Relaxed structures: Fe3Pt2Pd3

The amount of Zn in Fe3Pt2Pd3 was varied, by putting it in place of one Pt atom (next to 4 Fe and 8 Pd) in cells of 32 and 16 atoms. In each cell the atoms and the lattice relaxed.

Fe3Pt2Pd3 (P-4m2), spin-polarized, relaxed in PBEsol (VASP):
{"group": "P-4m2", "cell": {"a": 3.791, "c": 7.629}, "sites": [["Fe", "1c", 0.5, 0.5, 0.5], ["Fe", "2g", 0, 0.5, 0.7509], ["Pd", "1b", 0.5, 0.5, 0], ["Pd", "2g", 0, 0.5, 0.257], ["Pt", "1a", 0, 0, 0], ["Pt", "1d", 0, 0, 0.5]]}

Zn substituting for Pt (next to 4 Fe and 8 Pd) in Fe3Pt2Pd3 (P-4m2), 12.5% Zn, spin-polarized, relaxed in PBEsol (VASP):
{"group": "I-4m2", "cell": {"a": 7.564, "c": 15.266}, "sites": [["Fe", "8h", 0.2498, 0.2502, 0.25], ["Fe", "8i", 0, 0.2517, 0.376], ["Fe", "8i", 0, 0.2545, 0.8728], ["Pd", "8g", 0.2458, 0.2458, 0], ["Pd", "8i", 0, 0.2448, 0.128], ["Pd", "8i", 0, 0.2495, 0.6278], ["Pt", "2b", 0, 0, 0.5], ["Pt", "2c", 0, 0.5, 0.25], ["Pt", "2d", 0, 0.5, 0.75], ["Pt", "4e", 0, 0, 0.2506], ["Pt", "4f", 0, 0.5, 0.001], ["Zn", "2a", 0, 0, 0]]}

Zn substituting for Pt (next to 4 Fe and 8 Pd) in Fe3Pt2Pd3 (P-4m2), 25% Zn, spin-polarized, relaxed in PBEsol (VASP):
{"group": "I-42m", "cell": {"a": 5.331, "c": 15.301}, "sites": [["Fe", "4d", 0, 0.5, 0.25], ["Fe", "8i", 0.2451, 0.2451, 0.3732], ["Pd", "4c", 0, 0.5, 0], ["Pd", "8i", 0.2437, 0.2437, 0.1271], ["Pt", "2b", 0, 0, 0.5], ["Pt", "4e", 0, 0, 0.2513], ["Zn", "2a", 0, 0, 0]]}
